Relaxed structures from a DFT study of Sb on Se's site in CdSe (P63mc)

They can include metastable forms and reference structures, such as a clean host or a free molecule. Learned potentials proposed many of the starting structures, and made any amorphous part.

A periodic cell (Cd48SbSe47, charge +2, atomic moments summing to 0.5 μB), relaxed in r2SCAN+rVV10:
96
Lattice="0 0 14.0861 12.9489 7.476 0 0 14.9521 0" pbc="T T T"
Cd 10.822 13.675 0.025
Cd 12.927 17.441 -0.001
Se 3.426 2.73 2.503
Sb 0.771 2.755 2.495
Se 6.457 6.14 2.646
Se 2.12 6.473 2.6
Se 4.378 9.939 2.614
Se 8.617 10.004 2.602
Se 2.176 13.494 2.569
Se 6.447 13.702 2.613
Se 8.678 17.48 2.601
Se 12.904 17.459 2.641
Se 10.799 21.18 2.601
Se 10.796 13.663 2.675
Cd 4.178 5.172 3.535
Cd 6.489 8.648 3.485
Cd 10.806 16.163 3.533
Cd 2.164 8.912 3.575
Cd 4.376 12.363 3.562
Cd 8.614 12.473 3.561
Cd 8.647 19.935 3.563
Cd 12.904 19.904 3.564
Cd 0.077 5.209 3.687
Cd 10.385 8.505 3.712
Cd 6.896 15.994 3.689
Cd 2.456 15.606 3.941
Se 4.292 5.045 6.149
Se 6.487 8.731 6.127
Se 8.633 5.01 6.187
Se 2.146 8.794 6.198
Se 10.786 8.767 6.231
Se 4.331 12.481 6.18
Se 8.603 12.493 6.189
Se 6.436 16.242 6.206
Se 10.743 16.219 6.169
Se 12.913 19.95 6.179
Se 12.942 12.579 6.28
Se 2.154 16.147 6.402
Cd 6.471 6.26 7.043
Cd 4.345 9.975 7.045
Cd 12.931 10.079 7.038
Cd 4.306 2.6 7.069
Cd 10.782 6.245 7.093
Cd 2.186 6.321 7.107
Cd 8.579 10.01 7.085
Cd 2.14 13.564 7.149
Cd 6.462 13.736 7.102
Cd 10.728 13.758 7.107
Cd 8.623 17.48 7.097
Cd 12.898 17.452 7.065
Se 4.344 2.552 9.688
Se 6.466 6.239 9.677
Se 2.16 6.277 9.731
Se 10.784 6.254 9.716
Se 4.342 9.971 9.679
Se 8.609 10.001 9.712
Se 12.939 10.007 9.67
Se 2.157 13.628 9.746
Se 10.781 13.716 9.732
Se 6.472 13.763 9.73
Se 8.622 17.451 9.728
Se 12.915 17.459 9.696
Cd 2.173 16.181 10.338
Cd 8.618 5.004 10.549
Cd 2.154 8.788 10.539
Cd 10.781 8.756 10.524
Cd 0.008 5.019 10.575
Cd 4.31 5.035 10.592
Cd 6.474 8.712 10.579
Cd 4.361 12.441 10.579
Cd 8.617 12.49 10.587
Cd 6.458 16.242 10.632
Cd 10.783 16.204 10.591
Cd 12.907 19.928 10.605
Se 2.195 16.076 12.981
Se 0.012 4.939 13.226
Se 4.287 5.012 13.237
Se 8.624 4.98 13.197
Se 6.48 8.69 13.219
Se 10.779 8.743 13.181
Se 2.136 8.766 13.179
Se 4.357 12.424 13.218
Se 8.64 12.485 13.231
Se 10.79 16.16 13.233
Se 12.918 19.933 13.241
Se 6.417 16.25 13.29
Cd 0.084 2.358 13.885
Cd 4.18 2.496 13.957
Cd 2.124 6.288 14.04
Cd 10.76 6.259 14.018
Cd 8.616 9.985 14.023
Cd 2.18 13.663 13.981
Cd 6.478 13.731 14.033
Cd 8.646 17.441 14.026
Cd 6.476 6.205 14.084
Cd 4.316 9.933 14.057

A periodic cell (Cd48SbSe47, charge +3), relaxed in r2SCAN+rVV10:
96
Lattice="0 0 14.0861 12.9489 7.476 0 0 14.9521 0" pbc="T T T"
Cd 0.019 2.146 0.081
Se 4.402 2.609 2.54
Se 11.06 6.544 2.493
Se 8.558 10.09 2.524
Se 1.986 13.977 2.468
Se 2.23 6.283 2.572
Se 6.482 6.387 2.623
Se 0.011 9.943 2.604
Se 4.197 10.12 2.585
Se 10.728 13.732 2.576
Se 6.466 13.838 2.622
Se 8.779 17.553 2.576
Sb 0.051 0.89 2.657
Cd 6.606 16.357 3.445
Cd 6.361 8.918 3.475
Cd 8.366 4.931 3.625
Cd 4.361 5.07 3.558
Cd 2.171 8.748 3.57
Cd 0.028 12.338 3.566
Cd 4.462 12.502 3.594
Cd 8.583 12.532 3.567
Cd 10.814 16.195 3.569
Cd 0.009 5.582 3.653
Cd 9.979 8.541 3.959
Cd 2.964 16.026 3.977
Se 6.491 8.751 6.103
Se 6.5 16.232 6.085
Se 0.026 4.987 6.153
Se 4.334 5.013 6.176
Se 2.162 8.685 6.187
Se 0.03 12.462 6.157
Se 4.32 12.475 6.18
Se 8.65 12.486 6.178
Se 10.821 16.169 6.185
Se 8.661 19.948 6.187
Se 10.698 8.709 6.381
Se 2.279 16.169 6.406
Cd 0.016 2.484 6.92
Cd 6.488 6.276 7.035
Cd 4.321 9.946 7.024
Cd 6.496 13.76 7.014
Cd 8.659 17.418 7.04
Cd 2.183 6.21 7.138
Cd 0.019 9.963 7.051
Cd 10.814 13.687 7.11
Cd 10.835 21.113 7.121
Cd 8.509 10.058 7.179
Cd 2.165 13.623 7.166
Cd 4.473 17.529 7.153
Se 0.023 2.485 9.565
Se 6.482 13.723 9.645
Se 6.496 6.24 9.664
Se 4.317 9.945 9.655
Se 0.021 9.963 9.675
Se 10.844 13.665 9.735
Se 8.662 17.438 9.669
Se 4.394 17.475 9.749
Se 10.811 21.13 9.73
Se 2.117 6.172 9.75
Se 8.6 10.001 9.773
Se 2.175 13.649 9.765
Cd 10.813 8.722 10.391
Cd 2.189 16.202 10.394
Cd 2.164 8.692 10.515
Cd 4.381 12.421 10.536
Cd 10.816 16.186 10.513
Cd 4.343 5.029 10.566
Cd 6.449 8.705 10.574
Cd 0.009 12.41 10.618
Cd 8.624 12.518 10.571
Cd 6.532 16.182 10.574
Cd 8.616 19.918 10.556
Cd 12.937 12.352 10.679
Se 10.757 8.749 13.044
Se 2.223 16.21 13.04
Se 4.327 4.995 13.21
Se 2.129 8.663 13.166
Se 6.443 8.695 13.212
Se 4.382 12.4 13.185
Se 8.652 12.482 13.211
Se 10.846 16.137 13.164
Se 6.527 16.178 13.212
Se 8.617 19.892 13.206
Se 0.015 4.712 13.341
Se 0.011 12.458 13.262
Cd 10.748 6.281 13.834
Cd 2.246 13.73 13.794
Cd 8.616 9.963 13.915
Cd 4.349 17.433 13.933
Cd 2.104 6.165 13.99
Cd 0.015 9.943 14.032
Cd 4.263 9.906 14.018
Cd 10.881 13.645 13.99
Cd 8.71 17.388 14.009
Cd 6.482 6.21 14.057
Cd 6.495 13.695 14.056

A periodic cell (Cd24SbSe23, charge +3), relaxed in r2SCAN+rVV10:
48
Lattice="8.6326 0 -7.0431 -4.3163 7.476 -7.0431 4.3163 7.476 7.0431" pbc="T T T"
Cd 4.3 4.97 -10.503
Cd 1.646 8.465 -10.439
Cd 6.782 8.28 -10.03
Se 4.299 4.975 -7.898
Se 2.232 8.702 -7.946
Se 6.525 8.681 -7.558
Cd 2.142 6.202 -7.081
Cd 4.322 9.997 -7.067
Cd 6.457 6.094 -6.962
Cd 8.696 10.021 -6.89
Sb 10.067 3.158 -4.552
Se 4.268 2.56 -4.477
Se 2.073 6.214 -4.45
Se -2.263 6.25 -4.486
Se -0.274 9.961 -4.543
Se 6.325 6.241 -4.353
Se 4.145 10.005 -4.428
Se 6.472 13.646 -4.399
Se 8.564 9.922 -4.278
Cd -0.091 4.919 -3.739
Cd 4.186 4.985 -3.452
Cd 2.177 8.601 -3.468
Cd 6.287 8.771 -3.53
Cd 4.274 12.466 -3.516
Cd 0.082 12.438 -3.425
Cd 10.782 9.157 -3.202
Cd 8.416 5.582 -3.085
Se 2.251 1.157 -1.085
Se -0.11 5.012 -1.091
Se 2.096 8.736 -0.874
Se 6.487 8.697 -0.906
Se 4.309 12.446 -0.892
Se 4.237 4.967 -0.842
Se -0.031 12.435 -0.841
Se 10.974 8.832 -0.653
Se 8.618 5.07 -0.629
Cd 4.344 2.43 -0.195
Cd 2.017 6.215 -0.198
Cd 0.335 2.628 -0.103
Cd 4.317 9.942 -0.128
Cd 8.64 9.949 -0.074
Cd 2.154 13.699 -0.101
Cd 6.336 6.255 0.026
Cd 10.848 6.305 0.02
Se 2.001 5.744 2.505
Se 4.234 9.885 2.519
Se 6.427 6.21 2.637
Cd 6.43 8.735 3.349

A periodic cell (Cd24SbSe23, charge +2, atomic moments summing to 0.5 μB), relaxed in r2SCAN+rVV10:
48
Lattice="8.6326 0 -7.0431 -4.3163 7.476 -7.0431 4.3163 7.476 7.0431" pbc="T T T"
Cd 2.075 8.625 -10.371
Sb 4.872 9.658 -10.372
Se 6.146 8.917 -8.152
Se 4.243 4.985 -7.945
Se 2.142 8.76 -7.772
Cd 6.344 6.307 -7.19
Cd 8.484 10.028 -7.164
Cd 4.265 2.539 -6.962
Cd 2.129 6.237 -6.997
Cd 4.188 10.149 -6.773
Cd -1.762 8.352 -4.636
Se -2.069 5.821 -4.548
Se 6.601 6.213 -4.525
Se 8.575 9.93 -4.52
Se 0.21 10.015 -4.476
Se 2.239 6.236 -4.379
Se 6.542 13.744 -4.392
Se 4.414 2.523 -4.319
Se 4.394 9.939 -4.218
Cd 0.172 4.882 -3.553
Cd 4.444 5.067 -3.559
Cd 10.716 8.677 -3.636
Cd 6.556 8.631 -3.454
Cd 8.619 12.379 -3.532
Cd 4.402 12.461 -3.505
Cd 2.288 1.209 -3.435
Cd 2.234 8.68 -3.417
Cd 8.619 5.011 -3.298
Se -0.065 5.085 -0.909
Se 4.295 5.144 -0.92
Se 10.662 8.75 -0.95
Se 4.355 12.439 -0.878
Se -0.147 12.498 -0.946
Se 2.055 8.766 -0.803
Se 6.44 8.796 -0.828
Se 2.193 1.224 -0.703
Cd -0.058 2.511 -0.717
Se 8.515 5.126 -0.673
Cd 2.106 13.511 -0.152
Cd 4.353 2.702 -0.083
Cd 2.105 6.261 0.004
Cd 10.741 6.312 0.028
Cd 4.258 9.976 0.064
Cd 6.364 6.38 0.155
Se 2.093 6.155 2.632
Se 4.386 9.831 2.736
Se 6.515 6.21 2.769
Cd 4.283 5.011 3.477

A periodic cell (Cd24SbSe23, charge +3), relaxed in HSE06:
48
Lattice="8.6326 0 -7.0431 -4.3163 7.476 -7.0431 4.3163 7.476 7.0431" pbc="T T T"
Cd 1.706 8.404 -10.499
Cd 6.126 8.523 -10.484
Se 2.316 8.596 -8.005
Se 4.254 4.976 -7.852
Se 6.463 8.688 -7.936
Cd 6.408 6.206 -7.059
Cd 2.072 6.154 -6.986
Cd 4.378 9.914 -6.98
Cd 8.581 9.979 -7.033
Cd 6.437 13.598 -7.034
Se 0.076 10.135 -4.571
Se 4.337 2.606 -4.376
Se 2.132 6.218 -4.362
Se 6.432 6.307 -4.416
Se 8.456 9.918 -4.403
Se 4.135 9.975 -4.368
Se 6.476 13.573 -4.407
Se -2.248 6.109 -4.334
Cd 10.557 8.652 -3.572
Cd 4.333 5.098 -3.454
Cd -0.023 5.101 -3.449
Cd 2.115 8.621 -3.378
Cd 6.281 8.769 -3.439
Cd 8.6 12.331 -3.414
Cd 4.319 12.409 -3.418
Cd 8.567 5.534 -3.251
Cd -0.121 2.36 -1.195
Se 10.62 8.586 -0.908
Se -0.023 12.452 -0.86
Se -0.062 4.93 -0.808
Se 8.539 4.939 -0.772
Se 4.345 5.103 -0.846
Se 2.098 8.695 -0.773
Se 6.401 8.758 -0.792
Se 4.236 12.427 -0.786
Se 2.236 1.309 -0.554
Cd 4.749 2.656 -0.196
Cd 2.1 6.177 -0.01
Cd 8.582 9.985 -0.002
Cd 6.471 6.314 0.143
Cd 4.244 9.951 0.11
Cd 2.091 13.646 0.105
Sb 1.931 2.917 1.577
Se 2.16 6.162 2.647
Se 6.542 6.321 2.778
Se 4.195 9.981 2.861
Cd 6.483 8.839 3.339
Cd 4.391 5.09 3.587

A periodic cell (Cd24SbSe23, charge +2, net moment 1 μB), relaxed in HSE06:
48
Lattice="8.6326 0 -7.0431 -4.3163 7.476 -7.0431 4.3163 7.476 7.0431" pbc="T T T"
Cd 4.301 4.993 -10.503
Cd 1.716 8.527 -10.286
Se 4.306 5.016 -7.887
Se 2.08 8.774 -7.758
Se 6.467 8.633 -7.723
Cd 4.307 10.018 -7.107
Cd 2.134 6.212 -7.045
Cd 8.595 10.04 -7.028
Cd 6.48 6.096 -6.889
Sb 9.417 2.8 -4.612
Se 4.346 2.532 -4.472
Se -2.124 6.035 -4.486
Se 4.385 10.01 -4.457
Se -0.938 10.248 -4.54
Se 2.136 6.221 -4.406
Se 8.608 10.031 -4.404
Se 6.511 13.761 -4.384
Se 6.476 6.189 -4.285
Cd 0.055 4.905 -3.473
Cd 4.284 4.973 -3.482
Cd 6.517 8.715 -3.534
Cd 4.337 12.48 -3.548
Cd 2.596 8.532 -3.398
Cd 8.714 5.204 -3.338
Cd -1.867 8.155 -3.146
Se 2.202 1.126 -1.122
Se 4.237 5.007 -0.863
Se 6.445 8.715 -0.894
Se 2.095 8.772 -0.896
Se 10.776 8.762 -0.908
Se -0.046 12.489 -0.892
Se 4.334 12.457 -0.925
Se -0.01 4.947 -0.849
Se 8.633 5.05 -0.757
Cd 0.088 2.355 -0.253
Cd 4.131 2.514 -0.085
Cd 4.297 9.981 -0.054
Cd 8.602 9.975 -0.084
Cd 2.165 13.676 -0.104
Cd 6.4 6.234 -0.031
Cd 2.099 6.277 -0.01
Cd 10.805 6.309 0.011
Se 6.438 6.115 2.598
Se 2.108 6.458 2.608
Se 4.37 9.972 2.573
Cd 6.502 8.646 3.284
Cd 4.175 5.193 3.544
Cd 2.175 8.906 3.509

A periodic cell (Cd24SbSe23, charge +1, net moment 2 μB), relaxed in HSE06:
48
Lattice="8.6326 0 -7.0431 -4.3163 7.476 -7.0431 4.3163 7.476 7.0431" pbc="T T T"
Cd 4.327 4.974 -10.549
Cd 1.921 8.631 -10.429
Se 6.463 8.723 -7.956
Se 4.317 4.986 -7.915
Se 2.175 8.714 -7.85
Cd 8.624 9.971 -7.051
Cd 2.16 6.193 -7.015
Cd 6.46 6.232 -7.039
Cd 4.337 9.999 -7.032
Cd 6.486 13.717 -7.032
Se 4.308 2.543 -4.422
Sb 8.65 2.53 -4.394
Se -2.114 6.122 -4.417
Se 2.148 6.236 -4.377
Se 6.425 6.319 -4.406
Se 0.028 9.997 -4.395
Se 4.306 9.996 -4.399
Se 8.623 9.975 -4.407
Se 6.495 13.717 -4.389
Cd 0.048 4.922 -3.496
Cd 4.32 5.028 -3.505
Cd -1.964 8.549 -3.534
Cd 2.179 8.722 -3.507
Cd 6.46 8.786 -3.495
Cd 4.313 12.47 -3.522
Cd 8.539 5.143 -3.418
Se 2.253 1.189 -0.933
Se 4.304 4.987 -0.87
Se 2.142 8.714 -0.869
Se 6.469 8.722 -0.862
Se 10.774 8.711 -0.905
Se 4.336 12.446 -0.886
Se -0.008 12.462 -0.86
Se -0.005 4.957 -0.834
Se 8.621 5.024 -0.805
Cd 0.065 2.393 -0.25
Cd 4.325 2.516 0.014
Cd 2.154 6.23 0.01
Cd 6.437 6.24 0.022
Cd 4.306 9.962 -0.016
Cd 8.627 9.97 -0.029
Cd 2.175 13.665 -0.019
Se 4.321 9.935 2.636
Se 2.131 6.211 2.655
Se 6.465 6.216 2.656
Cd 4.298 5.009 3.55
Cd 2.143 8.714 3.477
Cd 6.484 8.705 3.463

A periodic cell (Cd24SbSe23, charge -1), relaxed in HSE06:
48
Lattice="8.6326 0 -7.0431 -4.3163 7.476 -7.0431 4.3163 7.476 7.0431" pbc="T T T"
Cd 4.33 5.015 -10.557
Cd 2.133 8.713 -10.547
Se 4.327 4.983 -7.909
Se 2.11 8.701 -7.878
Se 6.497 8.692 -7.858
Cd 4.298 9.954 -7.094
Cd -2.168 6.243 -7.049
Cd 2.156 6.216 -7.036
Cd 6.494 6.206 -6.995
Cd -0.036 9.948 -7
Cd 8.634 9.973 -7.033
Cd 6.475 13.72 -6.997
Se 4.276 2.484 -4.413
Sb 8.641 2.494 -4.4
Se -2.132 6.209 -4.412
Se 2.196 6.224 -4.396
Se 6.478 6.258 -4.357
Se 0.048 9.953 -4.363
Se 4.321 9.958 -4.429
Se 8.63 9.998 -4.392
Se 6.444 13.667 -4.359
Cd 0.024 4.993 -3.565
Cd 4.343 4.961 -3.514
Cd 8.663 5.016 -3.478
Cd -2.126 8.703 -3.476
Cd 2.196 8.715 -3.519
Cd 6.471 8.746 -3.528
Cd 4.294 12.427 -3.524
Se 2.161 1.233 -0.931
Se -0.005 5.006 -0.942
Se 4.307 4.964 -0.864
Se 2.155 8.714 -0.873
Se 6.468 8.717 -0.879
Se 10.772 8.7 -0.929
Se -0.012 12.465 -0.872
Se 4.308 12.451 -0.876
Se 8.633 5.009 -0.821
Cd -0.009 2.5 -0.045
Cd 2.139 6.211 0.001
Cd 6.459 6.225 0.012
Cd 4.311 9.961 -0.005
Cd 8.645 9.955 -0.007
Se 2.178 6.277 2.634
Se 4.319 9.974 2.628
Se 6.458 6.21 2.652
Cd 4.291 4.974 3.52
Cd 2.155 8.748 3.493
Cd 6.465 8.707 3.489

A periodic cell (Cd24SbSe23, net moment 1 μB), relaxed in HSE06:
48
Lattice="8.6326 0 -7.0431 -4.3163 7.476 -7.0431 4.3163 7.476 7.0431" pbc="T T T"
Cd 4.365 4.994 -10.547
Cd 6.514 8.588 -10.469
Cd 2.012 8.643 -10.435
Se 4.329 4.983 -7.908
Se 2.149 8.726 -7.837
Se 6.503 8.686 -7.836
Cd 4.348 9.98 -7.057
Cd 2.166 6.203 -7.035
Cd 6.496 6.19 -6.996
Cd -0.044 9.963 -7.006
Se 4.339 2.513 -4.428
Sb 8.685 2.515 -4.426
Se -2.109 6.16 -4.434
Se 2.19 6.235 -4.398
Se 6.443 6.301 -4.365
Se -0.021 9.95 -4.366
Se 4.299 9.993 -4.405
Se 8.632 9.992 -4.394
Se 6.504 13.705 -4.382
Cd 0.047 4.957 -3.564
Cd 4.335 4.994 -3.5
Cd 2.16 8.726 -3.52
Cd 6.46 8.782 -3.518
Cd 4.317 12.466 -3.525
Cd 8.572 5.072 -3.43
Se 10.758 8.695 -0.958
Se 2.173 1.238 -0.939
Se -0.007 4.993 -0.937
Se 4.302 4.97 -0.86
Se 2.158 8.714 -0.876
Se 6.466 8.721 -0.875
Se -0.006 12.459 -0.878
Se 4.319 12.464 -0.884
Se 8.63 5.02 -0.794
Cd -0.034 2.474 -0.114
Cd 2.13 6.214 -0.012
Cd 6.443 6.234 0.014
Cd 10.809 6.252 0.012
Cd 0.017 9.975 0.011
Cd 4.311 9.97 -0.019
Cd 8.641 9.952 -0.041
Cd 2.152 13.72 -0.031
Se 2.14 6.213 2.633
Se 4.338 9.944 2.618
Se 6.468 6.218 2.653
Cd 4.298 4.978 3.521
Cd 2.156 8.713 3.454
Cd 6.498 8.713 3.478

A periodic cell (Cd24SbSe23, charge +2, net moment 3 μB), relaxed in HSE06:
48
Lattice="8.6326 0 -7.0431 -4.3163 7.476 -7.0431 4.3163 7.476 7.0431" pbc="T T T"
Cd 1.816 8.519 -10.426
Se 4.298 4.974 -7.9
Se 2.155 8.699 -7.874
Se 6.469 8.728 -7.879
Cd 6.435 6.216 -7.054
Cd 2.146 6.187 -7.012
Cd 4.304 9.964 -7.024
Cd 8.648 9.972 -7.007
Cd 6.485 13.68 -7.047
Se 4.301 2.532 -4.418
Sb 8.631 2.477 -4.422
Se -2.173 6.194 -4.409
Se 2.156 6.246 -4.381
Se 6.435 6.248 -4.416
Se 0.041 10.017 -4.412
Se 4.316 9.98 -4.409
Se 8.624 9.955 -4.378
Se 6.497 13.662 -4.41
Cd 0.021 4.971 -3.551
Cd 4.296 5.007 -3.487
Cd 2.188 8.728 -3.509
Cd 6.454 8.748 -3.508
Cd 4.313 12.443 -3.501
Cd 8.639 12.424 -3.478
Cd 0.052 12.482 -3.466
Cd 8.645 5.41 -3.39
Cd -1.789 8.528 -3.382
Se 2.201 1.212 -0.879
Se -0.008 5.03 -0.881
Se 4.316 4.982 -0.866
Se 2.142 8.73 -0.877
Se 6.455 8.704 -0.876
Se 10.735 8.688 -0.888
Se 4.32 12.445 -0.87
Se 8.617 4.98 -0.844
Se -0.003 12.446 -0.848
Cd -0.009 2.483 -0.463
Cd 4.319 2.515 -0.007
Cd 2.179 6.249 -0.035
Cd 6.446 6.236 0.022
Cd 4.306 9.953 -0.007
Cd 8.587 9.963 -0.024
Cd 2.164 13.665 -0.016
Se 2.226 6.223 2.616
Se 6.5 6.229 2.654
Se 4.324 9.96 2.652
Cd 2.159 8.727 3.486
Cd 6.472 8.711 3.497

A periodic cell (Cd24SbSe23, charge +3), relaxed in DD-RSH-CAM:
48
Lattice="8.6326 0 -7.0431 -4.3163 7.476 -7.0431 4.3163 7.476 7.0431" pbc="T T T"
Cd 1.719 8.41 -10.507
Cd 6.123 8.522 -10.483
Se 2.324 8.595 -8.01
Se 4.254 4.977 -7.852
Se 6.467 8.69 -7.936
Cd 6.409 6.207 -7.059
Cd 2.073 6.156 -6.985
Cd 4.38 9.913 -6.977
Cd 8.584 9.98 -7.032
Cd 6.436 13.596 -7.034
Se 0.055 10.127 -4.574
Se 4.341 2.609 -4.375
Se 2.132 6.221 -4.361
Se 6.433 6.307 -4.417
Se 8.453 9.916 -4.402
Se 4.128 9.973 -4.366
Se 6.478 13.573 -4.407
Se -2.249 6.109 -4.335
Cd 2.171 1.365 -3.693
Cd 10.557 8.651 -3.574
Cd 4.333 5.099 -3.455
Cd -0.023 5.103 -3.447
Cd 2.103 8.625 -3.378
Cd 6.277 8.769 -3.438
Cd 8.599 12.329 -3.414
Cd 4.319 12.406 -3.418
Cd 8.566 5.521 -3.254
Cd -0.123 2.359 -1.199
Se 10.618 8.583 -0.907
Se -0.023 12.452 -0.862
Se -0.063 4.925 -0.805
Se 8.537 4.934 -0.772
Se 4.345 5.103 -0.845
Se 2.099 8.694 -0.772
Se 6.4 8.759 -0.789
Se 4.236 12.426 -0.786
Se 2.239 1.316 -0.551
Cd 4.751 2.653 -0.2
Cd 2.099 6.175 -0.008
Cd 8.583 9.985 0
Cd 6.471 6.313 0.144
Cd 4.243 9.951 0.116
Cd 2.092 13.649 0.102
Sb 1.933 2.937 1.557
Se 2.161 6.158 2.649
Se 6.545 6.323 2.781
Se 4.197 9.981 2.868
Cd 4.393 5.087 3.585

A periodic cell (Cd24SbSe23, charge +2, net moment 1 μB), relaxed in DD-RSH-CAM:
48
Lattice="8.6326 0 -7.0431 -4.3163 7.476 -7.0431 4.3163 7.476 7.0431" pbc="T T T"
Cd 4.3 4.993 -10.504
Cd 1.728 8.534 -10.287
Se 4.306 5.018 -7.887
Se 2.081 8.776 -7.754
Se 6.467 8.632 -7.717
Cd 4.308 10.017 -7.104
Cd 2.134 6.213 -7.044
Cd 8.595 10.04 -7.027
Cd 6.479 6.096 -6.887
Sb 9.427 2.8 -4.612
Se 4.35 2.532 -4.473
Se -2.124 6.03 -4.488
Se 4.385 10.009 -4.457
Se -0.942 10.243 -4.535
Se 2.132 6.225 -4.405
Se 8.608 10.031 -4.404
Se 6.513 13.764 -4.383
Se 6.471 6.189 -4.282
Cd 4.339 12.478 -3.551
Cd 0.055 4.903 -3.474
Cd 4.28 4.971 -3.484
Cd 6.517 8.716 -3.535
Cd 2.581 8.542 -3.405
Cd 8.711 5.218 -3.327
Cd -1.852 8.144 -3.138
Se 2.209 1.123 -1.129
Se 4.236 5.006 -0.863
Se 6.443 8.716 -0.895
Se 2.092 8.774 -0.899
Se 10.77 8.759 -0.909
Se -0.046 12.488 -0.893
Se 4.335 12.458 -0.927
Se -0.011 4.947 -0.848
Se 8.632 5.05 -0.748
Cd 0.088 2.351 -0.27
Cd 4.132 2.514 -0.082
Cd 4.295 9.982 -0.055
Cd 8.6 9.977 -0.085
Cd 2.166 13.674 -0.105
Cd 6.399 6.234 -0.03
Cd 2.099 6.279 -0.011
Cd 10.806 6.309 0.013
Se 6.438 6.11 2.598
Se 2.108 6.457 2.607
Se 4.37 9.971 2.572
Cd 6.503 8.645 3.278
Cd 4.175 5.19 3.544
Cd 2.174 8.908 3.508

A periodic cell (Cd24SbSe23, charge +1, net moment 2 μB), relaxed in DD-RSH-CAM:
48
Lattice="8.6326 0 -7.0431 -4.3163 7.476 -7.0431 4.3163 7.476 7.0431" pbc="T T T"
Cd 4.326 4.972 -10.549
Cd 1.905 8.624 -10.422
Se 6.461 8.724 -7.957
Se 4.316 4.986 -7.915
Se 2.177 8.714 -7.846
Cd 8.624 9.971 -7.051
Cd 2.16 6.192 -7.014
Cd 6.458 6.233 -7.041
Cd 4.337 9.999 -7.028
Cd 6.488 13.717 -7.032
Se 4.306 2.546 -4.424
Sb 8.651 2.534 -4.394
Se -2.114 6.114 -4.419
Se 2.147 6.236 -4.376
Se 6.419 6.323 -4.409
Se 0.031 9.999 -4.396
Se 4.306 9.995 -4.397
Se 8.623 9.974 -4.408
Se 6.496 13.716 -4.389
Cd 0.049 4.921 -3.495
Cd 4.317 5.029 -3.505
Cd -1.948 8.537 -3.532
Cd 2.179 8.722 -3.506
Cd 6.46 8.788 -3.494
Cd 4.313 12.469 -3.522
Cd 8.535 5.165 -3.409
Se 2.261 1.185 -0.937
Se 4.304 4.987 -0.871
Se 2.142 8.714 -0.869
Se 6.468 8.722 -0.862
Se 10.771 8.71 -0.906
Se 4.337 12.446 -0.887
Se -0.008 12.462 -0.859
Se -0.005 4.958 -0.831
Se 8.62 5.024 -0.798
Cd 0.068 2.389 -0.271
Cd 4.327 2.517 0.013
Cd 2.156 6.231 0.009
Cd 6.436 6.241 0.024
Cd 4.305 9.963 -0.015
Cd 8.625 9.972 -0.031
Cd 2.176 13.663 -0.02
Se 4.32 9.934 2.637
Se 2.131 6.209 2.654
Se 6.465 6.215 2.656
Cd 2.142 8.714 3.476
Cd 6.484 8.705 3.461
Cd 4.299 5.01 3.55

A periodic cell (Cd24SbSe23, charge -1), relaxed in DD-RSH-CAM:
48
Lattice="8.6326 0 -7.0431 -4.3163 7.476 -7.0431 4.3163 7.476 7.0431" pbc="T T T"
Cd 4.335 5.025 -10.556
Cd 2.119 8.706 -10.532
Se 4.326 4.979 -7.907
Se 2.103 8.698 -7.86
Se 6.499 8.686 -7.846
Cd -2.172 6.246 -7.052
Cd 4.3 9.954 -7.106
Cd 2.156 6.209 -7.038
Cd 6.495 6.197 -6.991
Cd -0.046 9.946 -6.997
Cd 8.635 9.973 -7.033
Cd 6.476 13.727 -6.994
Se 4.269 2.485 -4.417
Sb 8.642 2.494 -4.397
Se -2.122 6.201 -4.416
Se 2.207 6.221 -4.397
Se 6.47 6.275 -4.356
Se 0.063 9.956 -4.36
Se 4.324 9.963 -4.435
Se 8.631 10.009 -4.391
Se 6.442 13.662 -4.358
Cd 0.033 4.991 -3.569
Cd 4.353 4.955 -3.514
Cd 8.661 5.032 -3.472
Cd -2.112 8.696 -3.47
Cd 2.206 8.71 -3.52
Cd 6.475 8.756 -3.527
Cd 4.291 12.427 -3.524
Se 2.164 1.229 -0.941
Se -0.009 5.006 -0.947
Se 4.302 4.961 -0.864
Se 2.156 8.711 -0.872
Se 6.466 8.718 -0.877
Se 10.763 8.7 -0.935
Se 4.302 12.45 -0.874
Se -0.016 12.463 -0.87
Se 8.632 5.015 -0.805
Cd -0.011 2.494 -0.058
Cd 2.134 6.206 -0.005
Cd 6.452 6.224 0.009
Cd 4.31 9.959 -0.009
Cd 8.645 9.953 -0.009
Se 2.183 6.287 2.63
Se 4.322 9.976 2.624
Se 6.455 6.207 2.65
Cd 4.286 4.975 3.522
Cd 6.464 8.704 3.483
Cd 2.156 8.756 3.488

A periodic cell (Cd24SbSe23, net moment 1 μB), relaxed in DD-RSH-CAM:
48
Lattice="8.6326 0 -7.0431 -4.3163 7.476 -7.0431 4.3163 7.476 7.0431" pbc="T T T"
Cd 4.364 4.993 -10.547
Cd 6.525 8.577 -10.461
Cd 2.004 8.639 -10.43
Se 4.329 4.983 -7.909
Se 2.149 8.726 -7.832
Se 6.505 8.686 -7.829
Cd 4.348 9.98 -7.056
Cd 2.166 6.203 -7.034
Cd 6.496 6.189 -6.995
Cd -0.044 9.964 -7.005
Se 4.338 2.514 -4.429
Sb 8.69 2.518 -4.429
Se -2.108 6.154 -4.437
Se 2.19 6.236 -4.397
Se 6.438 6.305 -4.365
Se -0.022 9.95 -4.365
Se 4.298 9.993 -4.405
Se 8.632 9.992 -4.394
Se 6.504 13.703 -4.381
Cd 0.048 4.956 -3.566
Cd 4.334 4.994 -3.5
Cd 2.16 8.726 -3.52
Cd 6.459 8.785 -3.518
Cd 4.316 12.465 -3.525
Cd 8.568 5.087 -3.423
Se 10.753 8.693 -0.961
Se 2.177 1.237 -0.942
Se -0.007 4.996 -0.939
Se 4.302 4.97 -0.86
Se 2.159 8.714 -0.877
Se 6.466 8.722 -0.875
Se -0.005 12.459 -0.878
Se 4.32 12.464 -0.885
Se 8.63 5.021 -0.787
Cd -0.034 2.474 -0.134
Cd 2.131 6.215 -0.012
Cd 6.442 6.236 0.014
Cd 10.811 6.252 0.013
Cd 0.019 9.976 0.012
Cd 4.311 9.971 -0.02
Cd 8.64 9.953 -0.042
Cd 2.153 13.719 -0.032
Se 2.14 6.212 2.633
Se 4.337 9.943 2.617
Se 6.468 6.217 2.653
Cd 4.298 4.978 3.521
Cd 2.156 8.713 3.452
Cd 6.498 8.713 3.475
